Relaxed structures: In3GaP3As

Biaxial strain was applied to In3GaP3As in the (001) plane. Positive strain is tensile. Indices refer to the conventional cell of the ordered crystal (Pm). The atoms and the rest of the lattice relaxed, so that the only stress is the imposed one.

In3GaP3As (Pm), relaxed in LDA (VASP):
{"group": "Pm", "cell": {"a": 5.771, "b": 4.074, "c": 8.18, "beta": 90.07}, "sites": [["As", "1b", 0.7386, 0.5, 0.0126], ["Ga", "1b", 0.4983, 0.5, 0.2566], ["In", "1a", 0.013, 0, 0.0086], ["In", "1a", 0.9965, 0, 0.4907], ["In", "1b", 0.4954, 0.5, 0.7439], ["P", "1a", 0.24, 0, 0.7464], ["P", "1a", 0.2789, 0, 0.2541], ["P", "1b", 0.7393, 0.5, 0.4871]]}

In3GaP3As (Pm), relaxed in TM (VASP):
{"group": "Pm", "cell": {"a": 5.817, "b": 4.1, "c": 8.251, "beta": 90.03}, "sites": [["As", "1b", 0.738, 0.5, 0.013], ["Ga", "1b", 0.4987, 0.5, 0.2569], ["In", "1a", 0.0135, 0, 0.0092], ["In", "1a", 0.9967, 0, 0.4896], ["In", "1b", 0.495, 0.5, 0.7441], ["P", "1a", 0.2387, 0, 0.7461], ["P", "1a", 0.2805, 0, 0.2541], ["P", "1b", 0.7389, 0.5, 0.4869]]}

In3GaP3As (Pm), -0.75% biaxial strain in the (001) plane, relaxed in HSE06 (our DFT code):
{"group": "Pm", "cell": {"a": 5.801, "b": 4.092, "c": 8.317, "beta": 90.07}, "sites": [["As", "1b", 0.7379, 0.5, 0.0122], ["Ga", "1b", 0.4992, 0.5, 0.2565], ["In", "1a", 0.0139, 0, 0.0081], ["In", "1a", 0.9976, 0, 0.4912], ["In", "1b", 0.4964, 0.5, 0.744], ["P", "1a", 0.2394, 0, 0.7465], ["P", "1a", 0.2769, 0, 0.254], ["P", "1b", 0.7387, 0.5, 0.4876]]}

In3GaP3As (Pm), -0.75% biaxial strain in the (001) plane, relaxed in PBEsol (our DFT code):
{"group": "Pm", "cell": {"a": 5.773, "b": 4.076, "c": 8.288, "beta": 90.07}, "sites": [["As", "1b", 0.7373, 0.5, 0.0126], ["Ga", "1b", 0.499, 0.5, 0.2567], ["In", "1a", 0.0143, 0, 0.0085], ["In", "1a", 0.9977, 0, 0.4908], ["In", "1b", 0.4966, 0.5, 0.7438], ["P", "1a", 0.2388, 0, 0.7464], ["P", "1a", 0.278, 0, 0.2541], ["P", "1b", 0.7384, 0.5, 0.4872]]}

In3GaP3As (Pm), -0.75% biaxial strain in the (001) plane, relaxed in r2SCAN (our DFT code):
{"group": "Pm", "cell": {"a": 5.801, "b": 4.091, "c": 8.319, "beta": 90.07}, "sites": [["As", "1b", 0.7374, 0.5, 0.0128], ["Ga", "1b", 0.4995, 0.5, 0.2564], ["In", "1a", 0.0137, 0, 0.0086], ["In", "1a", 0.9977, 0, 0.4907], ["In", "1b", 0.4965, 0.5, 0.744], ["P", "1a", 0.2388, 0, 0.7466], ["P", "1a", 0.2782, 0, 0.2539], ["P", "1b", 0.7382, 0.5, 0.487]]}

In3GaP3As (Pm), -0.75% biaxial strain in the (001) plane, relaxed in LDA (VASP):
{"group": "Pm", "cell": {"a": 5.727, "b": 4.043, "c": 8.223, "beta": 90.07}, "sites": [["As", "1b", 0.7372, 0.5, 0.0127], ["Ga", "1b", 0.4988, 0.5, 0.2566], ["In", "1a", 0.0143, 0, 0.0086], ["In", "1a", 0.9977, 0, 0.4908], ["In", "1b", 0.4968, 0.5, 0.7438], ["P", "1a", 0.2388, 0, 0.7465], ["P", "1a", 0.2782, 0, 0.2541], ["P", "1b", 0.7383, 0.5, 0.487]]}

In3GaP3As (Pm), -0.75% biaxial strain in the (001) plane, relaxed in TM (VASP):
{"group": "Pm", "cell": {"a": 5.774, "b": 4.069, "c": 8.292, "beta": 90.06}, "sites": [["As", "1b", 0.737, 0.5, 0.0135], ["Ga", "1b", 0.4993, 0.5, 0.2575], ["In", "1a", 0.0154, 0, 0.0087], ["In", "1a", 0.9976, 0, 0.4889], ["In", "1b", 0.4959, 0.5, 0.7447], ["P", "1a", 0.2373, 0, 0.7456], ["P", "1a", 0.2799, 0, 0.2538], ["P", "1b", 0.7378, 0.5, 0.4875]]}

In3GaP3As (Pm), -1.5% biaxial strain in the (001) plane, relaxed in HSE06 (our DFT code):
{"group": "Pm", "cell": {"a": 5.757, "b": 4.061, "c": 8.36, "beta": 90.07}, "sites": [["As", "1b", 0.7366, 0.5, 0.0123], ["Ga", "1b", 0.4997, 0.5, 0.2565], ["In", "1a", 0.0151, 0, 0.008], ["In", "1a", 0.9988, 0, 0.4912], ["In", "1b", 0.4978, 0.5, 0.744], ["P", "1a", 0.2382, 0, 0.7466], ["P", "1a", 0.2761, 0, 0.2539], ["P", "1b", 0.7377, 0.5, 0.4875]]}

In3GaP3As (Pm), -1.5% biaxial strain in the (001) plane, relaxed in PBEsol (our DFT code):
{"group": "Pm", "cell": {"a": 5.73, "b": 4.045, "c": 8.334, "beta": 90.07}, "sites": [["As", "1b", 0.7358, 0.5, 0.0126], ["Ga", "1b", 0.4996, 0.5, 0.2567], ["In", "1a", 0.0155, 0, 0.0084], ["In", "1a", 0.999, 0, 0.4909], ["In", "1b", 0.4981, 0.5, 0.7438], ["P", "1a", 0.2375, 0, 0.7465], ["P", "1a", 0.2771, 0, 0.254], ["P", "1b", 0.7373, 0.5, 0.4872]]}

In3GaP3As (Pm), -1.5% biaxial strain in the (001) plane, relaxed in r2SCAN (our DFT code):
{"group": "Pm", "cell": {"a": 5.757, "b": 4.06, "c": 8.362, "beta": 90.07}, "sites": [["As", "1b", 0.736, 0.5, 0.0129], ["Ga", "1b", 0.5, 0.5, 0.2565], ["In", "1a", 0.015, 0, 0.0085], ["In", "1a", 0.999, 0, 0.4908], ["In", "1b", 0.498, 0.5, 0.744], ["P", "1a", 0.2375, 0, 0.7466], ["P", "1a", 0.2774, 0, 0.2538], ["P", "1b", 0.7371, 0.5, 0.4869]]}

In3GaP3As (Pm), -1.5% biaxial strain in the (001) plane, relaxed in LDA (VASP):
{"group": "Pm", "cell": {"a": 5.684, "b": 4.013, "c": 8.268, "beta": 90.07}, "sites": [["As", "1b", 0.7357, 0.5, 0.0127], ["Ga", "1b", 0.4994, 0.5, 0.2566], ["In", "1a", 0.0156, 0, 0.0085], ["In", "1a", 0.9991, 0, 0.4909], ["In", "1b", 0.4984, 0.5, 0.7438], ["P", "1a", 0.2375, 0, 0.7466], ["P", "1a", 0.2773, 0, 0.254], ["P", "1b", 0.7371, 0.5, 0.487]]}

In3GaP3As (Pm), -1.5% biaxial strain in the (001) plane, relaxed in TM (VASP):
{"group": "Pm", "cell": {"a": 5.73, "b": 4.038, "c": 8.343, "beta": 90.1}, "sites": [["As", "1b", 0.7359, 0.5, 0.0119], ["Ga", "1b", 0.4995, 0.5, 0.2536], ["In", "1a", 0.0168, 0, 0.0109], ["In", "1a", 0.9986, 0, 0.4919], ["In", "1b", 0.4987, 0.5, 0.7427], ["P", "1a", 0.2363, 0, 0.748], ["P", "1a", 0.2784, 0, 0.2557], ["P", "1b", 0.7358, 0.5, 0.4853]]}

In3GaP3As (Pm), -2.25% biaxial strain in the (001) plane, relaxed in HSE06 (our DFT code):
{"group": "Pm", "cell": {"a": 5.713, "b": 4.03, "c": 8.405, "beta": 90.08}, "sites": [["As", "1b", 0.7351, 0.5, 0.0124], ["Ga", "1b", 0.5004, 0.5, 0.2565], ["In", "1a", 0.0002, 0, 0.4913], ["In", "1a", 0.0164, 0, 0.0079], ["In", "1b", 0.4994, 0.5, 0.744], ["P", "1a", 0.2368, 0, 0.7466], ["P", "1a", 0.2753, 0, 0.2538], ["P", "1b", 0.7365, 0.5, 0.4875]]}

In3GaP3As (Pm), -2.25% biaxial strain in the (001) plane, relaxed in PBEsol (our DFT code):
{"group": "Pm", "cell": {"a": 5.686, "b": 4.014, "c": 8.382, "beta": 90.07}, "sites": [["As", "1b", 0.7342, 0.5, 0.0127], ["Ga", "1b", 0.5003, 0.5, 0.2567], ["In", "1a", 0.0005, 0, 0.4909], ["In", "1a", 0.0169, 0, 0.0083], ["In", "1b", 0.4997, 0.5, 0.7437], ["P", "1a", 0.2361, 0, 0.7466], ["P", "1a", 0.2763, 0, 0.2539], ["P", "1b", 0.7361, 0.5, 0.4871]]}

In3GaP3As (Pm), -2.25% biaxial strain in the (001) plane, relaxed in r2SCAN (our DFT code):
{"group": "Pm", "cell": {"a": 5.713, "b": 4.029, "c": 8.408, "beta": 90.08}, "sites": [["As", "1b", 0.7345, 0.5, 0.013], ["Ga", "1b", 0.5006, 0.5, 0.2565], ["In", "1a", 0.0004, 0, 0.4909], ["In", "1a", 0.0163, 0, 0.0084], ["In", "1b", 0.4996, 0.5, 0.744], ["P", "1a", 0.2361, 0, 0.7467], ["P", "1a", 0.2766, 0, 0.2538], ["P", "1b", 0.7359, 0.5, 0.4868]]}

In3GaP3As (Pm), -2.25% biaxial strain in the (001) plane, relaxed in LDA (VASP):
{"group": "Pm", "cell": {"a": 5.641, "b": 3.982, "c": 8.317, "beta": 90.07}, "sites": [["As", "1b", 0.7341, 0.5, 0.0128], ["Ga", "1b", 0.5001, 0.5, 0.2566], ["In", "1a", 0.0005, 0, 0.491], ["In", "1a", 0.017, 0, 0.0084], ["In", "1b", 0.5, 0.5, 0.7438], ["P", "1a", 0.2361, 0, 0.7467], ["P", "1a", 0.2764, 0, 0.2539], ["P", "1b", 0.7359, 0.5, 0.4869]]}

In3GaP3As (Pm), -2.25% biaxial strain in the (001) plane, other dimensions held, relaxed in HSE06 (our DFT code):
{"group": "Pm", "cell": {"a": 5.713, "b": 4.03, "c": 8.277, "beta": 90.07}, "sites": [["As", "1b", 0.7364, 0.5, 0.0125], ["Ga", "1b", 0.4992, 0.5, 0.2565], ["In", "1a", 0.0152, 0, 0.0082], ["In", "1a", 0.9987, 0, 0.491], ["In", "1b", 0.4982, 0.5, 0.744], ["P", "1a", 0.2381, 0, 0.7465], ["P", "1a", 0.2766, 0, 0.254], ["P", "1b", 0.7376, 0.5, 0.4874]]}

In3GaP3As (Pm), -2.25% biaxial strain in the (001) plane, other dimensions held, relaxed in PBEsol (our DFT code):
{"group": "Pm", "cell": {"a": 5.686, "b": 4.014, "c": 8.246, "beta": 90.07}, "sites": [["As", "1b", 0.7357, 0.5, 0.0128], ["Ga", "1b", 0.4989, 0.5, 0.2567], ["In", "1a", 0.0156, 0, 0.0086], ["In", "1a", 0.9988, 0, 0.4906], ["In", "1b", 0.4984, 0.5, 0.7438], ["P", "1a", 0.2375, 0, 0.7465], ["P", "1a", 0.2778, 0, 0.2541], ["P", "1b", 0.7373, 0.5, 0.487]]}

In3GaP3As (Pm), -2.25% biaxial strain in the (001) plane, other dimensions held, relaxed in r2SCAN (our DFT code):
{"group": "Pm", "cell": {"a": 5.713, "b": 4.029, "c": 8.278, "beta": 90.07}, "sites": [["As", "1b", 0.7358, 0.5, 0.0131], ["Ga", "1b", 0.4994, 0.5, 0.2564], ["In", "1a", 0.0151, 0, 0.0087], ["In", "1a", 0.9988, 0, 0.4906], ["In", "1b", 0.4984, 0.5, 0.7441], ["P", "1a", 0.2374, 0, 0.7466], ["P", "1a", 0.278, 0, 0.2539], ["P", "1b", 0.7371, 0.5, 0.4867]]}

In3GaP3As (Pm), -2.25% biaxial strain in the (001) plane, other dimensions held, relaxed in LDA (VASP):
{"group": "Pm", "cell": {"a": 5.641, "b": 3.982, "c": 8.18, "beta": 90.06}, "sites": [["As", "1b", 0.7356, 0.5, 0.013], ["Ga", "1b", 0.4987, 0.5, 0.2566], ["In", "1a", 0.0157, 0, 0.0086], ["In", "1a", 0.9988, 0, 0.4907], ["In", "1b", 0.4987, 0.5, 0.7438], ["P", "1a", 0.2375, 0, 0.7465], ["P", "1a", 0.2779, 0, 0.254], ["P", "1b", 0.7372, 0.5, 0.4868]]}

In3GaP3As (Pm), -2.25% biaxial strain in the (001) plane, other dimensions held, relaxed in TM (VASP):
{"group": "Pm", "cell": {"a": 5.687, "b": 4.008, "c": 8.248, "beta": 90.03}, "sites": [["As", "1b", 0.7351, 0.5, 0.012], ["Ga", "1b", 0.502, 0.5, 0.2558], ["In", "1a", 0.0162, 0, 0.0106], ["In", "1a", 0.9987, 0, 0.4899], ["In", "1b", 0.4966, 0.5, 0.7434], ["P", "1a", 0.2345, 0, 0.7468], ["P", "1a", 0.2805, 0, 0.2547], ["P", "1b", 0.7365, 0.5, 0.4867]]}
